Relaxed structures: Y2ScAlN4

Biaxial strain was applied to Y2ScAlN4 in the (10-10) plane. Positive strain is tensile. The atoms and the rest of the lattice relaxed, so that the only stress is the imposed one.

Y2ScAlN4 (R-3m), +0.5% biaxial strain in the (10-10) plane, relaxed in PBE:
{"group": "C2/m", "cell": {"a": 5.665, "b": 3.299, "c": 10.816, "beta": 100.27}, "sites": [["Al", "2d", 0, 0.5, 0.5], ["N", "4i", 0.1258, 0.5, 0.8782], ["N", "4i", 0.1343, 0, 0.3943], ["Sc", "2a", 0, 0, 0], ["Y", "4i", 0.2453, 0, 0.741]]}

Y2ScAlN4 (R-3m), +1% biaxial strain in the (10-10) plane, relaxed in PBE:
{"group": "C2/m", "cell": {"a": 5.645, "b": 3.315, "c": 10.874, "beta": 100.41}, "sites": [["Al", "2d", 0, 0.5, 0.5], ["N", "4i", 0.1254, 0.5, 0.8782], ["N", "4i", 0.1372, 0, 0.3941], ["Sc", "2a", 0, 0, 0], ["Y", "4i", 0.2435, 0, 0.7411]]}

Y2ScAlN4 (R-3m), +1.5% biaxial strain in the (10-10) plane, relaxed in PBE:
{"group": "C2/m", "cell": {"a": 5.626, "b": 3.332, "c": 10.934, "beta": 100.59}, "sites": [["Al", "2d", 0, 0.5, 0.5], ["N", "4i", 0.1249, 0.5, 0.8782], ["N", "4i", 0.1404, 0, 0.3939], ["Sc", "2a", 0, 0, 0], ["Y", "4i", 0.2414, 0, 0.7412]]}

Y2ScAlN4 (R-3m), +1.5% biaxial strain in the (10-10) plane, other dimensions held, relaxed in PBE:
{"group": "C2/m", "cell": {"a": 5.685, "b": 3.332, "c": 10.914, "beta": 100.0}, "sites": [["Al", "2d", 0, 0.5, 0.5], ["N", "4i", 0.1256, 0.5, 0.8781], ["N", "4i", 0.1353, 0, 0.3938], ["Sc", "2a", 0, 0, 0], ["Y", "4i", 0.2447, 0, 0.7412]]}
